Computed properties of TiMo2SiC2 (P63/mmc)

This crystal was modelled from TiMo2AlC2 (P63/mmc) by replacing Al by Si.

r2SCAN: meta-GGA DFT, gave the structure
PBEsol: plane-wave DFT, relaxed for itself

Computing times, on virtual CPUs of a shared AMD EPYC server
Method | k-points | One run
r2SCAN | 13×13×2 | 42 s on 1 CPU
PBEsol | 13×13×2 | 30 s on 1 CPU
r2SCAN+SOC | 13×13×2 | 83 s on 1 CPU
HSE06 | 12×12×2 | 38 s on 6 CPUs
PBEsol+DMFT (w2dynamics) | 14×14×2 | not given
One run is the wall time to compute the 12-atom cell from scratch, at fixed geometry with those k-points, plus any analysis of its bands, orbitals and charges, which differs between methods. DMFT's k-points and times are for primitive cells, which can have fewer atoms, and one run covers its bands and all the iterations of its loop.

The formation energy's elemental references include diamond-cubic C. The resistivity is only the part that phonons cause in a perfect, ordered crystal, by the Boltzmann equation with harmonic phonons and no thermal expansion. In tests, half of 74 compounds measured 1.1 to 2 times r2SCAN's value, or 1.2 to 2.1 times PBEsol's, in part from their defects. A quarter measured more, carbides often several times as much, and a few about a third less than was computed. With a mean free path under about 3 nm a real metal's resistivity begins to saturate. That is left out, and may be why PBEsol puts titanium's and vanadium's about 25% high. Vanadium's is 60% high in r2SCAN, which makes its coupling too strong. The mean over directions is the inverse of the mean conductivity, and is near a polycrystal's value.

Property | r2SCAN | PBEsol
Formation energy (eV/atom) | −0.492 | −0.512
Volume per atom (Å³) | 11.71 | 11.52
Resistivity from phonons at 300 K (mean over directions), in μΩ cm | n/a | 71.2
Bulk modulus (GPa) | n/a | 260

It has no band gap in r2SCAN, and the states at the Fermi level are mainly Mo d. It has none in HSE06 either. Dynamical mean-field theory (PBEsol+DMFT in w2dynamics; U = 3.2 eV and J = 0.53 eV on Mo d; U = 3.7 eV and J = 0.57 eV on Ti d) describes the paramagnet at 600 K. Such results depend on U and J. The paramagnet is a Fermi liquid. It has a mass enhancement of 1.1 and no large unscreened d moment.

At 0 K, r2SCAN finds no imaginary vibration in a supercell of 600 atoms.

data_TiMo2SiC2
_symmetry_space_group_name_H-M 'P63/mmc'
_symmetry_Int_Tables_number 194
_cell_length_a 3.048
_cell_length_b 3.048
_cell_length_c 17.474
_cell_angle_alpha 90
_cell_angle_beta 90
_cell_angle_gamma 120
loop_
_atom_site_label
_atom_site_fract_x
_atom_site_fract_y
_atom_site_fract_z
C1 0.6667 0.3333 0.0726
Si1 0 0 0.25
Ti1 0 0 0
Mo1 0.3333 0.6667 0.1417